Relaxed structures: La6GeP2Te3

One point defect at a time was put into La6GeP2Te3: Ge-on-P antisite; Te-on-P antisite. The perfect cell has 36 atoms. Its lattice was held, and the atoms relaxed.

A neutral Ge-on-P antisite in La6GeP2Te3 (P-1), 36-atom cell, relaxed in r2SCAN:
36
Lattice="2.3623 4.4229 -8.7214 -9.8183 -2.2114 -0.0067 -2.3623 8.8458 8.7214" pbc="T T T"
P -4.962 4.434 -5.811
La -2.074 4.439 -4.961
Te 1.172 4.428 -4.369
La -5.409 2.211 -3.794
La -5.379 6.638 -3.797
Ge -2.507 2.211 -2.933
P -2.508 6.652 -2.934
La 0.453 2.212 -2.056
La 0.417 6.636 -2.062
La 0.42 11.055 -2.055
Te -6.14 -0.007 -1.457
Te -6.158 4.431 -1.469
Te -6.15 8.844 -1.467
La -2.92 -0.018 -0.863
La -2.926 4.444 -0.876
La -2.919 8.844 -0.886
Ge -9.809 2.223 0.002
Ge -0.003 8.844 0
Ge -9.804 11.048 0.009
La -6.9 2.219 0.875
La -6.905 6.632 0.876
La -6.898 11.052 0.886
Te -3.67 2.226 1.454
Te -3.67 6.634 1.459
Te -3.668 11.043 1.461
La -10.241 0.006 2.05
La -10.236 4.424 2.058
La -10.241 8.839 2.058
P -7.311 4.425 2.923
P -7.321 8.832 2.915
La -4.438 4.424 3.785
La -4.431 8.826 3.774
Te -10.999 2.214 4.357
Te -10.989 6.628 4.358
La -7.737 6.631 4.93
P -4.866 6.616 5.795

A neutral Ge-on-P antisite in La6GeP2Te3 (P-1), 36-atom cell, relaxed in PBEsol:
36
Lattice="2.3254 4.3542 -8.5844 -9.6653 -2.1771 -0.0067 -2.3254 8.7085 8.5844" pbc="T T T"
P -4.886 4.364 -5.722
La -2.038 4.38 -4.897
Te 1.147 4.357 -4.301
La -5.342 2.177 -3.736
La -5.302 6.534 -3.733
Ge -2.466 2.177 -2.884
P -2.468 6.547 -2.886
La 0.459 2.179 -2.036
La 0.413 6.532 -2.049
La 0.417 10.884 -2.041
Te -6.048 -0.004 -1.434
Te -6.069 4.36 -1.448
Te -6.063 8.707 -1.444
La -2.901 4.384 -0.859
La -2.893 8.706 -0.871
La -2.892 -0.028 -0.84
Ge -9.659 2.188 0.002
Ge -0.003 8.706 0
Ge -9.65 10.877 0.008
La -6.773 2.185 0.861
La -6.777 6.529 0.861
La -6.768 10.882 0.873
Te -3.603 2.194 1.426
Te -3.604 6.531 1.436
Te -3.601 10.869 1.445
La -10.085 0.005 2.036
La -10.079 4.357 2.045
La -10.082 8.701 2.044
P -7.198 4.357 2.873
P -7.206 8.696 2.866
La -4.364 4.355 3.72
La -4.356 8.68 3.706
Te -1.163 4.357 4.295
Te -10.821 6.527 4.291
La -7.623 6.529 4.857
P -4.789 6.515 5.709

A neutral Te-on-P antisite in La6GeP2Te3 (P-1), 36-atom cell, relaxed in r2SCAN:
36
Lattice="2.3623 4.4229 -8.7214 -9.8183 -2.2114 -0.0067 -2.3623 8.8458 8.7214" pbc="T T T"
P -4.97 4.431 -5.811
La -2.101 4.586 -5.049
Te 1.105 4.418 -4.38
La -5.544 2.216 -3.878
La -5.384 6.657 -3.803
Te -2.494 2.212 -2.914
P -2.507 6.656 -2.939
La 0.424 6.648 -2.063
La 0.428 11.039 -2.057
La -9.232 -0.001 -1.991
Te -6.14 4.421 -1.489
Te -6.148 8.843 -1.456
Te -6.075 0.008 -1.449
La -2.911 8.847 -0.895
La -2.893 -0.162 -0.772
La -2.91 4.58 -0.818
Ge -9.813 2.221 -0.014
Ge 0 8.842 0.001
Ge -9.803 11.05 0
La -6.901 2.238 0.893
La -6.912 6.619 0.882
La -6.895 11.043 0.898
Te -3.651 2.259 1.388
Te -3.665 6.637 1.459
Te -3.681 11.01 1.53
La -10.237 0.008 2.045
La -10.222 4.436 2.066
La -10.23 8.822 2.059
P -7.321 4.427 2.916
P -7.327 8.835 2.925
La -4.453 8.689 3.719
La -4.459 4.422 3.78
Te -1.187 4.424 4.351
Te -1.195 8.845 4.378
La -7.742 6.615 4.923
P -4.866 6.612 5.809

A neutral Te-on-P antisite in La6GeP2Te3 (P-1), 36-atom cell, relaxed in PBEsol:
36
Lattice="2.3254 4.3542 -8.5844 -9.6653 -2.1771 -0.0067 -2.3254 8.7085 8.5844" pbc="T T T"
P -4.895 4.363 -5.724
La -2.062 4.506 -4.972
Te 1.084 4.349 -4.314
La -5.457 2.18 -3.807
La -5.308 6.552 -3.739
Te -2.454 2.179 -2.862
P -2.469 6.555 -2.894
La 0.417 6.543 -2.051
La -9.085 0 -1.982
La 0.423 10.868 -2.042
Te -6.055 4.352 -1.466
Te -5.982 0.008 -1.424
Te -6.061 8.705 -1.434
La -2.888 8.708 -0.874
La -2.864 -0.156 -0.758
La -2.888 4.508 -0.81
Ge 0.001 4.363 -0.009
Ge 0 8.704 0.001
Ge -9.646 10.88 -0.001
La -6.776 2.202 0.873
La -6.784 6.517 0.864
La -6.765 10.872 0.882
Te -3.587 2.227 1.362
Te -3.6 6.536 1.439
Te -3.612 10.834 1.513
La -10.084 0.007 2.027
La -10.068 4.366 2.05
La -10.073 8.686 2.044
P -7.206 4.359 2.866
P -7.211 8.697 2.876
La -4.38 4.354 3.713
La -4.376 8.561 3.666
Te -1.169 4.355 4.281
Te -1.176 8.708 4.309
La -7.627 6.514 4.853
P -4.79 6.506 5.723
